Relaxed structures: Ba3TaSn2O9

One point defect at a time was put into Ba3TaSn2O9: Ba vacancy (site 1 of 2); Ba interstitial; Ta interstitial. The perfect cell has 30 atoms. Its lattice was held, and the atoms relaxed.

Ba3TaSn2O9 (P4/mmm), relaxed in r2SCAN:
{"group": "P4/mmm", "cell": {"a": 4.151, "c": 12.515}, "sites": [["Ba", "1d", 0.5, 0.5, 0.5], ["Ba", "2h", 0.5, 0.5, 0.169], ["O", "1b", 0, 0, 0.5], ["O", "2f", 0, 0.5, 0], ["O", "2g", 0, 0, 0.1566], ["O", "4i", 0, 0.5, 0.327], ["Sn", "2g", 0, 0, 0.3327], ["Ta", "1a", 0, 0, 0]]}

Ba3TaSn2O9 (P4/mmm), relaxed in PBEsol:
{"group": "P4/mmm", "cell": {"a": 4.137, "c": 12.51}, "sites": [["Ba", "1d", 0.5, 0.5, 0.5], ["Ba", "2h", 0.5, 0.5, 0.1695], ["O", "1b", 0, 0, 0.5], ["O", "2f", 0, 0.5, 0], ["O", "2g", 0, 0, 0.156], ["O", "4i", 0, 0.5, 0.3261], ["Sn", "2g", 0, 0, 0.3325], ["Ta", "1a", 0, 0, 0]]}

Ba3TaSn2O9 (P4/mmm), relaxed in r2SCAN+D3(BJ):
{"group": "P4/mmm", "cell": {"a": 4.139, "c": 12.457}, "sites": [["Ba", "1d", 0.5, 0.5, 0.5], ["Ba", "2h", 0.5, 0.5, 0.1686], ["O", "1b", 0, 0, 0.5], ["O", "2f", 0, 0.5, 0], ["O", "2g", 0, 0, 0.1572], ["O", "4i", 0, 0.5, 0.3272], ["Sn", "2g", 0, 0, 0.3325], ["Ta", "1a", 0, 0, 0]]}

A neutral Ba vacancy (site 1 of 2) in Ba3TaSn2O9 (P4/mmm), 30-atom cell, relaxed in r2SCAN:
29
Lattice="-4.1507 4.1507 0 -4.1507 -4.1507 0 4.1507 0 12.5147" pbc="T T T"
O -4.12 -2.133 0.047
O -2.133 -0.057 0.041
O -6.282 0.029 0.047
O -4.206 2.016 0.041
O -4.174 -0.026 1.984
O -0.031 -0.033 1.983
Ba -2.056 -2.058 2.134
Ba -2.05 2.099 2.096
O -4.155 -2.082 4.086
O -6.231 -0.006 4.086
O -2.08 -0.001 4.09
O -4.15 2.069 4.09
Sn -4.153 -0.004 4.176
Sn -0.004 -0.006 4.177
O -4.157 -0.008 6.246
O -0.004 -0.006 6.247
Ba -2.079 2.07 6.298
Ba -2.081 -2.083 6.4
O 0.071 -2.082 8.308
O 2.071 -0.077 8.312
O -2.08 0.069 8.308
O -0.075 2.069 8.312
Sn -4.152 -0.003 8.409
Sn -0.007 -0.009 8.407
Ba -2.05 2.099 10.324
O -0.017 -0.018 10.55
O -4.167 -0.018 10.55
Ta -4.056 0.093 12.454
Ta 0.096 0.095 12.451

A neutral Ba vacancy (site 1 of 2) in Ba3TaSn2O9 (P4/mmm), 30-atom cell, relaxed in PBEsol:
29
Lattice="-4.1371 4.1371 0 -4.1371 -4.1371 0 4.1371 0 12.5098" pbc="T T T"
O -2.116 -0.06 0.048
O -4.195 2.019 0.048
O -4.106 -2.116 0.055
O -6.252 0.029 0.055
O -4.16 -0.024 1.982
O -0.032 -0.034 1.98
Ba -2.049 -2.051 2.13
Ba -2.044 2.091 2.1
O -4.141 -2.075 4.066
O -6.21 -0.005 4.066
O -2.073 0 4.074
O -4.135 2.062 4.074
Sn -4.14 -0.004 4.176
Sn -0.004 -0.005 4.177
O -4.146 -0.01 6.247
O -0.002 -0.004 6.247
Ba -2.072 2.063 6.306
Ba -2.074 -2.076 6.404
O 0.079 -2.075 8.291
O 2.064 -0.085 8.298
O -2.073 0.077 8.291
O -0.084 2.062 8.298
Sn -4.138 -0.003 8.413
Sn -0.007 -0.009 8.412
Ba -2.043 2.092 10.327
O -4.154 -0.019 10.553
O -0.017 -0.018 10.552
Ta -4.052 0.084 12.463
Ta 0.086 0.084 12.46

A neutral Ba vacancy (site 1 of 2) in Ba3TaSn2O9 (P4/mmm), 30-atom cell, relaxed in r2SCAN+D3(BJ):
29
Lattice="-4.1394 4.1394 0 -4.1394 -4.1394 0 4.1394 0 12.4565" pbc="T T T"
O -4.109 -2.122 0.047
O -2.121 -0.056 0.041
O -6.259 0.029 0.047
O -4.194 2.017 0.041
O -4.161 -0.024 1.979
O -0.029 -0.031 1.979
Ba -2.052 -2.054 2.124
Ba -2.046 2.091 2.085
O -4.143 -2.076 4.068
O -6.214 -0.005 4.068
O -2.074 -0.001 4.073
O -4.138 2.063 4.073
Sn -4.142 -0.004 4.156
Sn -0.004 -0.006 4.157
O -4.146 -0.009 6.219
O -0.004 -0.006 6.219
Ba -2.073 2.064 6.266
Ba -2.075 -2.077 6.368
O 0.069 -2.076 8.27
O 2.065 -0.075 8.274
O -2.074 0.067 8.27
O -0.074 2.063 8.274
Sn -4.141 -0.003 8.367
Sn -0.007 -0.009 8.366
Ba -2.047 2.091 10.275
O -4.156 -0.018 10.497
O -0.017 -0.019 10.497
Ta -4.049 0.088 12.396
Ta 0.092 0.09 12.394

A neutral Ba interstitial in Ba3TaSn2O9 (P4/mmm), 30-atom cell, relaxed in r2SCAN:
{"group": "Fmmm", "cell": {"a": 8.301, "b": 8.301, "c": 25.029}, "sites": [["Ba", "4b", 0, 0, 0.5], ["Ba", "8h", 0, 0.1737, 0], ["Ba", "16m", 0, 0.2492, 0.1699], ["O", "8f", 0.25, 0.25, 0.25], ["O", "8g", 0.2256, 0, 0], ["O", "8i", 0, 0, 0.0911], ["O", "8i", 0, 0, 0.2552], ["O", "8i", 0, 0, 0.397], ["O", "16j", 0.25, 0.25, 0.0863], ["O", "16n", 0.2308, 0, 0.1738], ["Sn", "16n", 0.2484, 0, 0.0925], ["Ta", "8d", 0.25, 0, 0.25]]}

A neutral Ba interstitial in Ba3TaSn2O9 (P4/mmm), 30-atom cell, relaxed in PBEsol:
{"group": "Fmmm", "cell": {"a": 8.274, "b": 8.274, "c": 25.02}, "sites": [["Ba", "4b", 0, 0, 0.5], ["Ba", "8h", 0, 0.1731, 0], ["Ba", "16m", 0, 0.2488, 0.1698], ["O", "8f", 0.25, 0.25, 0.25], ["O", "8g", 0.2259, 0, 0], ["O", "8i", 0, 0, 0.0899], ["O", "8i", 0, 0, 0.2566], ["O", "8i", 0, 0, 0.3964], ["O", "16j", 0.25, 0.25, 0.0861], ["O", "16n", 0.2256, 0, 0.174], ["Sn", "16n", 0.2486, 0, 0.0924], ["Ta", "8d", 0.25, 0, 0.25]]}

A neutral Ba interstitial in Ba3TaSn2O9 (P4/mmm), 30-atom cell, relaxed in r2SCAN+D3(BJ):
{"group": "Fmmm", "cell": {"a": 8.279, "b": 8.279, "c": 24.913}, "sites": [["Ba", "4b", 0, 0, 0.5], ["Ba", "8h", 0, 0.174, 0], ["Ba", "16m", 0, 0.2491, 0.1699], ["O", "8f", 0.25, 0.25, 0.25], ["O", "8g", 0.2256, 0, 0], ["O", "8i", 0, 0, 0.0915], ["O", "8i", 0, 0, 0.2551], ["O", "8i", 0, 0, 0.3967], ["O", "16j", 0.25, 0.25, 0.0861], ["O", "16n", 0.2312, 0, 0.1736], ["Sn", "16n", 0.2486, 0, 0.0923], ["Ta", "8d", 0.25, 0, 0.25]]}

A neutral Ta interstitial in Ba3TaSn2O9 (P4/mmm), 30-atom cell, relaxed in r2SCAN:
31
Lattice="-4.1507 4.1507 0 -4.1507 -4.1507 0 4.1507 0 12.5147" pbc="T T T"
Ta -4.148 -4.039 0.011
O -4.071 2.207 0.004
Ba -1.976 -2.1 1.534
O -4.242 -0.016 1.773
O -0.024 0.309 1.992
Ba -2.066 2.157 2.052
O -4.31 2.156 3.283
Sn -3.377 -1.052 3.965
O -6.334 -0.163 4.12
Sn -0.064 -0.037 4.168
O -1.986 0.498 4.282
Ta -4.945 1.032 4.696
O 0.162 1.593 5.366
O -0.206 -1.434 5.636
O -4.563 0.259 6.445
Ba -2.038 2.174 6.555
Ba -2.302 -1.746 7.049
Sn -0.061 0.153 8.333
Sn -4.322 0.246 8.591
O -2.33 0.273 8.606
O -0.178 2.399 8.656
O -0.135 -1.929 8.77
O 2.007 0.244 8.761
Ba -2.122 2.206 10.409
Ba -2.167 -1.889 10.535
O -0.125 0.211 10.493
O -4.224 0.116 10.656
O -0.023 -1.972 12.382
Ta 0.039 0.056 12.431
O -2.119 0.062 12.455
O 2.063 0.102 12.484

A neutral Ta interstitial in Ba3TaSn2O9 (P4/mmm), 30-atom cell, relaxed in PBEsol:
31
Lattice="-4.1371 4.1371 0 -4.1371 -4.1371 0 4.1371 0 12.5098" pbc="T T T"
Ta -4.14 -4.02 0.011
O -4.059 2.189 0.032
Ba -1.993 -2.068 1.525
O -4.164 -0.071 1.792
O -0.03 0.326 1.982
Ba -2.068 2.155 2.043
O -4.309 2.145 3.257
Sn -3.363 -1.06 3.989
O -6.311 -0.174 4.082
Sn -0.074 -0.02 4.161
O -1.996 0.545 4.262
Ta -4.945 1.035 4.677
O 0.179 1.559 5.434
O -0.221 -1.429 5.629
O -4.582 0.258 6.426
Ba -2.032 2.176 6.533
Ba -2.28 -1.752 7.073
Sn -0.057 0.151 8.315
Sn -4.304 0.242 8.581
O -2.309 0.299 8.556
O -0.189 2.378 8.626
O -0.145 -1.921 8.809
O 2 0.254 8.804
Ba -2.116 2.198 10.401
Ba -2.161 -1.881 10.546
O -0.137 0.223 10.498
O -4.154 0.069 10.646
O -0.027 -1.973 12.351
Ta 0.027 0.067 12.432
O -2.096 0.064 12.483
O 2.066 0.104 12.454

A neutral Ta interstitial in Ba3TaSn2O9 (P4/mmm), 30-atom cell, relaxed in r2SCAN+D3(BJ):
31
Lattice="-4.1394 4.1394 0 -4.1394 -4.1394 0 4.1394 0 12.4565" pbc="T T T"
Ta -4.139 -4.024 0.013
O -4.059 2.202 0.005
Ba -1.977 -2.085 1.524
O -4.229 -0.018 1.774
O -0.025 0.316 1.992
Ba -2.058 2.155 2.044
O -4.299 2.153 3.258
Sn -3.367 -1.06 3.952
O -6.321 -0.174 4.107
Sn -0.07 -0.037 4.151
O -1.99 0.497 4.272
Ta -4.931 1.025 4.665
O 0.156 1.585 5.35
O -0.206 -1.435 5.61
O -4.535 0.248 6.41
Ba -2.038 2.173 6.528
Ba -2.292 -1.741 7.013
Sn -0.063 0.156 8.283
Sn -4.306 0.243 8.544
O -2.316 0.268 8.574
O -0.175 2.387 8.618
O -0.127 -1.923 8.723
O 2.003 0.241 8.712
O -0.12 0.21 10.439
Ba -2.118 2.204 10.362
Ba -2.159 -1.884 10.482
O -4.214 0.117 10.603
O -0.027 -1.965 12.324
O -2.112 0.064 12.398
Ta 0.035 0.063 12.374
O 2.058 0.107 12.428
